Relaxed structures: TaPd5Al

One point defect at a time was put into TaPd5Al: Ta vacancy; He interstitial. The perfect cell has 28 atoms. Its lattice was held, and the atoms relaxed.

A neutral Ta vacancy in TaPd5Al (P4/mmm), 28-atom cell, relaxed in r2SCAN (VASP):
{"group": "I4/mmm", "cell": {"a": 7.97, "c": 13.729}, "sites": [["Al", "8f", 0.25, 0.25, 0.25], ["Pd", "8h", 0.2456, 0.2456, 0.5], ["Pd", "16n", 0, 0.2484, 0.1372], ["Pd", "16n", 0, 0.2503, 0.3592], ["Ta", "2b", 0, 0, 0.5], ["Ta", "4c", 0, 0.5, 0]]}

A neutral Ta vacancy in TaPd5Al (P4/mmm), 28-atom cell, relaxed in PBEsol (VASP):
{"group": "I4/mmm", "cell": {"a": 7.914, "c": 13.667}, "sites": [["Al", "8f", 0.25, 0.25, 0.25], ["Pd", "8h", 0.2459, 0.2459, 0.5], ["Pd", "16n", 0, 0.2478, 0.1365], ["Pd", "16n", 0, 0.2504, 0.3598], ["Ta", "2b", 0, 0, 0.5], ["Ta", "4c", 0, 0.5, 0]]}

A neutral He interstitial in TaPd5Al (P4/mmm), 28-atom cell, relaxed in r2SCAN (VASP):
{"group": "I4/mmm", "cell": {"a": 7.97, "c": 13.729}, "sites": [["Al", "8h", 0.2491, 0.2491, 0.5], ["He", "2a", 0, 0, 0], ["Pd", "8f", 0.25, 0.25, 0.25], ["Pd", "16n", 0, 0.2486, 0.3891], ["Pd", "16n", 0, 0.2547, 0.1123], ["Ta", "4d", 0, 0.5, 0.25], ["Ta", "4e", 0, 0, 0.2492]]}

A neutral He interstitial in TaPd5Al (P4/mmm), 28-atom cell, relaxed in PBEsol (VASP):
{"group": "I4/mmm", "cell": {"a": 7.914, "c": 13.667}, "sites": [["Al", "8h", 0.2494, 0.2494, 0.5], ["He", "2a", 0, 0, 0], ["Pd", "8f", 0.25, 0.25, 0.25], ["Pd", "16n", 0, 0.2486, 0.3886], ["Pd", "16n", 0, 0.2545, 0.1129], ["Ta", "4d", 0, 0.5, 0.25], ["Ta", "4e", 0, 0, 0.2491]]}
